Relaxed structures: V5AuC2

In V5AuC2, every Au atom was replaced by Cu, Ag or Pt. Each began in the structure of V5AuC2, and the atoms and the lattice relaxed within its symmetry.

V5AuC2 (Immm), relaxed in PBEsol (our DFT code):
{"group": "Immm", "cell": {"a": 3.086, "b": 5.425, "c": 10.95}, "sites": [["Au", "2d", 0, 0.5, 0], ["C", "4i", 0, 0, 0.1946], ["V", "2a", 0, 0, 0], ["V", "8l", 0, 0.26, 0.344]]}

V5AuC2 (Immm), relaxed in BEEF-vdW (VASP):
{"group": "Immm", "cell": {"a": 3.134, "b": 5.493, "c": 11.076}, "sites": [["Au", "2d", 0, 0.5, 0], ["C", "4i", 0, 0, 0.1946], ["V", "2a", 0, 0, 0], ["V", "8l", 0, 0.2617, 0.3435]]}

V5AuC2 (Immm), relaxed in HSE06 (our DFT code):
{"group": "Immm", "cell": {"a": 3.116, "b": 5.398, "c": 10.951}, "sites": [["Au", "2d", 0, 0.5, 0], ["C", "4i", 0, 0, 0.1937], ["V", "2a", 0, 0, 0], ["V", "8l", 0, 0.2626, 0.3432]]}

V5CuC2 (Immm), relaxed in PBEsol (our DFT code):
{"group": "Immm", "cell": {"a": 3.048, "b": 5.292, "c": 10.803}, "sites": [["C", "4i", 0, 0, 0.1936], ["Cu", "2d", 0, 0.5, 0], ["V", "2a", 0, 0, 0], ["V", "8l", 0, 0.2525, 0.3477]]}

V5CuC2 (Immm), relaxed in BEEF-vdW (VASP):
{"group": "Immm", "cell": {"a": 3.098, "b": 5.352, "c": 10.929}, "sites": [["C", "4i", 0, 0, 0.1934], ["Cu", "2d", 0, 0.5, 0], ["V", "2a", 0, 0, 0], ["V", "8l", 0, 0.2535, 0.3471]]}

V5CuC2 (Immm), relaxed in HSE06 (our DFT code):
{"group": "Immm", "cell": {"a": 3.094, "b": 5.258, "c": 10.796}, "sites": [["C", "4i", 0, 0, 0.1924], ["Cu", "2d", 0, 0.5, 0], ["V", "2a", 0, 0, 0], ["V", "8l", 0, 0.2539, 0.3463]]}

V5AgC2 (Immm), relaxed in PBEsol (our DFT code):
{"group": "Immm", "cell": {"a": 3.092, "b": 5.422, "c": 10.951}, "sites": [["Ag", "2d", 0, 0.5, 0], ["C", "4i", 0, 0, 0.1937], ["V", "2a", 0, 0, 0], ["V", "8l", 0, 0.2615, 0.3433]]}

V5AgC2 (Immm), relaxed in BEEF-vdW (VASP):
{"group": "Immm", "cell": {"a": 3.141, "b": 5.496, "c": 11.077}, "sites": [["Ag", "2d", 0, 0.5, 0], ["C", "4i", 0, 0, 0.1939], ["V", "2a", 0, 0, 0], ["V", "8l", 0, 0.2635, 0.3429]]}

V5AgC2 (Immm), relaxed in HSE06 (our DFT code):
{"group": "Immm", "cell": {"a": 3.127, "b": 5.402, "c": 10.947}, "sites": [["Ag", "2d", 0, 0.5, 0], ["C", "4i", 0, 0, 0.1931], ["V", "2a", 0, 0, 0], ["V", "8l", 0, 0.2647, 0.3426]]}

V5PtC2 (Immm), relaxed in PBEsol (our DFT code):
{"group": "Immm", "cell": {"a": 2.997, "b": 5.463, "c": 10.952}, "sites": [["C", "4i", 0, 0, 0.1959], ["Pt", "2d", 0, 0.5, 0], ["V", "2a", 0, 0, 0], ["V", "8l", 0, 0.2554, 0.346]]}

V5PtC2 (Immm), relaxed in BEEF-vdW (VASP):
{"group": "Immm", "cell": {"a": 3.063, "b": 5.503, "c": 11.045}, "sites": [["C", "4i", 0, 0, 0.1955], ["Pt", "2d", 0, 0.5, 0], ["V", "2a", 0, 0, 0], ["V", "8l", 0, 0.2563, 0.3457]]}

V5PtC2 (Immm), relaxed in HSE06 (our DFT code):
{"group": "Immm", "cell": {"a": 3.071, "b": 5.381, "c": 10.912}, "sites": [["C", "4i", 0, 0, 0.1946], ["Pt", "2d", 0, 0.5, 0], ["V", "2a", 0, 0, 0], ["V", "8l", 0, 0.2571, 0.3445]]}

V5CuC2 (Immm), held on the lattice of V5AuC2, relaxed in r2SCAN (our DFT code):
{"group": "Immm", "cell": {"a": 3.124, "b": 5.438, "c": 11.004}, "sites": [["C", "4i", 0, 0, 0.1939], ["Cu", "2d", 0, 0.5, 0], ["V", "2a", 0, 0, 0], ["V", "8l", 0, 0.2559, 0.3468]]}

V5CuC2 (Immm), held on the lattice of V5AuC2, relaxed in PBEsol (our DFT code):
{"group": "Immm", "cell": {"a": 3.086, "b": 5.425, "c": 10.951}, "sites": [["C", "4i", 0, 0, 0.1935], ["Cu", "2d", 0, 0.5, 0], ["V", "2a", 0, 0, 0], ["V", "8l", 0, 0.2557, 0.3467]]}

V5CuC2 (Immm), held on the lattice of V5AuC2, relaxed in BEEF-vdW (VASP):
{"group": "Immm", "cell": {"a": 3.134, "b": 5.492, "c": 11.078}, "sites": [["C", "4i", 0, 0, 0.1935], ["Cu", "2d", 0, 0.5, 0], ["V", "2a", 0, 0, 0], ["V", "8l", 0, 0.257, 0.3461]]}

V5CuC2 (Immm), held on the lattice of V5AuC2, relaxed in HSE06 (our DFT code):
{"group": "Immm", "cell": {"a": 3.117, "b": 5.398, "c": 10.95}, "sites": [["C", "4i", 0, 0, 0.1925], ["Cu", "2d", 0, 0.5, 0], ["V", "2a", 0, 0, 0], ["V", "8l", 0, 0.2575, 0.3454]]}
